Relaxed structures: CaCuAs

Films of CaCuAs with (11-20) faces were cut to different thicknesses. Each has the bulk's composition, and bare surfaces. Indices refer to the conventional cell of the ordered crystal (P-6m2). The in-plane lattice was held at the bulk's, and all atoms relaxed.

The (11-20) surface of CaCuAs (P-6m2), 4.1 Å film, relaxed in r2SCAN:
6
Lattice="4.144 0 0 0 7.108 0 0 0 15.0363" pbc="T T F"
As 2.072 5.89 6.536
Cu 2.072 1.076 6.6
Ca 0 3.696 6.686
Ca 0 0.142 8.35
Cu 2.072 4.63 8.437
As 2.072 2.335 8.501

The (11-20) surface of CaCuAs (P-6m2), 4.1 Å film, relaxed in PBEsol:
6
Lattice="4.1067 0 0 0 7.0539 0 0 0 15.0363" pbc="T T F"
As 2.053 5.848 6.52
Cu 2.053 1.083 6.604
Ca 0 3.65 6.696
Ca 0 0.123 8.34
Cu 2.053 4.61 8.432
As 2.053 2.321 8.517

The (11-20) surface of CaCuAs (P-6m2), 6.1 Å film, relaxed in r2SCAN:
9
Lattice="4.144 0 0 0 7.108 0 0 0 17.0725" pbc="T T F"
As 2.072 5.817 6.351
Ca 0 3.78 6.562
Cu 2.072 0.953 6.813
As 2.072 2.526 8.536
Cu 2.072 4.912 8.536
Ca 0 7.002 8.536
Cu 2.072 0.953 10.26
Ca 0 3.78 10.511
As 2.072 5.817 10.721

The (11-20) surface of CaCuAs (P-6m2), 6.1 Å film, relaxed in PBEsol:
9
Lattice="4.1067 0 0 0 7.0539 0 0 0 17.0725" pbc="T T F"
As 2.053 5.769 6.349
Ca 0 3.718 6.584
Cu 2.053 0.961 6.794
As 2.053 2.512 8.536
Cu 2.053 4.894 8.536
Ca 0 6.968 8.536
Cu 2.053 0.961 10.279
Ca 0 3.718 10.489
As 2.053 5.769 10.724

The (11-20) surface of CaCuAs (P-6m2), 8.1 Å film, relaxed in r2SCAN:
12
Lattice="4.144 0 0 0 7.108 0 0 0 19.1088" pbc="T T F"
As 2.072 5.805 6.465
Ca 0 3.763 6.581
Cu 2.072 0.958 6.71
As 2.072 2.459 8.447
Ca 0 7.075 8.515
Cu 2.072 4.818 8.616
Cu 2.072 1.264 10.493
Ca 0 3.521 10.594
As 2.072 6.013 10.662
Cu 2.072 4.512 12.399
Ca 0 0.209 12.528
As 2.072 2.251 12.644

The (11-20) surface of CaCuAs (P-6m2), 8.1 Å film, relaxed in PBEsol:
12
Lattice="4.1067 0 0 0 7.0539 0 0 0 19.1088" pbc="T T F"
As 2.053 5.76 6.465
Ca 0 3.711 6.609
Cu 2.053 0.957 6.721
As 2.053 2.444 8.462
Ca 0 7.028 8.53
Cu 2.053 4.789 8.611
Cu 2.053 1.262 10.497
Ca 0 3.501 10.579
As 2.053 5.971 10.647
Cu 2.053 4.484 12.387
Ca 0 0.184 12.5
As 2.053 2.233 12.644

The (11-20) surface of CaCuAs (P-6m2), 10.2 Å film, relaxed in r2SCAN:
15
Lattice="4.144 0 0 0 7.108 0 0 0 21.1451" pbc="T T F"
As 2.072 5.796 6.381
Ca 0 3.749 6.55
Cu 2.072 0.938 6.744
As 2.072 2.446 8.499
Cu 2.072 4.818 8.527
Ca 0 7.058 8.511
Cu 2.072 1.222 10.573
Ca 0 3.62 10.573
As 2.072 5.964 10.573
As 2.072 2.446 12.646
Cu 2.072 4.818 12.618
Ca 0 7.058 12.634
Cu 2.072 0.938 14.401
Ca 0 3.749 14.595
As 2.072 5.796 14.764

The (11-20) surface of CaCuAs (P-6m2), 10.2 Å film, relaxed in PBEsol:
15
Lattice="4.1067 0 0 0 7.0539 0 0 0 21.1451" pbc="T T F"
As 2.053 5.749 6.388
Ca 0 3.687 6.586
Cu 2.053 0.94 6.755
As 2.053 2.432 8.517
Cu 2.053 4.791 8.532
Ca 0 7.012 8.533
Cu 2.053 1.218 10.573
Ca 0 3.597 10.573
As 2.053 5.921 10.573
As 2.053 2.432 12.628
Cu 2.053 4.791 12.613
Ca 0 7.012 12.612
Cu 2.053 0.94 14.39
Ca 0 3.687 14.559
As 2.053 5.749 14.757
